Trigonal MgZn5Sc3As6 from first principles

This crystal was built from Mg2ScN2 (P-3m1) by replacing N by As, then replacing 83.3% of the Mg by Zn in an ordered pattern.

Method
r2SCAN: meta-GGA DFT, gave the structure
HSE06: hybrid DFT, at the r2SCAN geometry
PBEsol: plane-wave DFT, relaxed for itself
HISS: hybrid DFT, at the r2SCAN geometry

Computing times, on virtual CPUs of a shared Intel Xeon server
Method | k-points | One run
r2SCAN | 5×5×5 | 2.3 min on 2 CPUs
PBEsol | 5×5×5 | 93 s on 2 CPUs
HSE06 | 5×5×5 | 3.2 min on 8 CPUs
HISS | 5×5×5 | 3.4 min on 8 CPUs
One run is the wall time to compute the 15-atom cell from scratch, at fixed geometry with those k-points, plus any analysis of its bands, orbitals and charges, which differs between methods.

HSE06 tends to make a metal's bands too wide and its moments too large, so a GGA is often nearer to measurement. HISS tends to make a metal's bands too wide and its moments too large, so a GGA is often nearer to measurement. HISS is a doubly range-separated hybrid on PBE, with exact exchange only at middle range. The density of states is a broadened average over interpolated bands, and can be 20% or more from the value at the Fermi level itself.

Properties
Property | r2SCAN | HSE06 | PBEsol | HISS
Formation energy (eV/atom) | −0.654 | n/a | −0.537 | n/a
Volume per atom (Å³) | 19.19 | n/a | 18.76 | n/a
Density of states within 0.4 eV of E_F (states/eV per atom) | 0.44 | 0.36 | 0.43 | 0.34

It has no band gap in r2SCAN, and the states at the Fermi level are mainly Sc d. It has none in HSE06 or HISS either.

Structure
The crystal is trigonal (R3). Its primitive cell in extended XYZ format, in Å:
15
Lattice="0 0 7.1681 6.2078 0 3.5841 -2.0693 6.4687 -3.5841" pbc="T T T"
As 2.093 1.565 1.175
As 4.11 1.565 4.768
As 0.005 1.565 4.809
As 4.139 4.856 2.389
As 0 4.951 2.389
As 2.069 4.842 5.973
Zn 2.064 4.179 1.203
Zn 4.148 4.179 4.779
Zn -0.004 4.179 4.77
Zn 4.139 2.291 2.389
Zn 2.069 2.279 5.973
Mg 0 2.363 2.389
Sc 4.095 6.468 -0.007
Sc 0.028 6.468 -0.034
Sc 2.085 6.468 3.626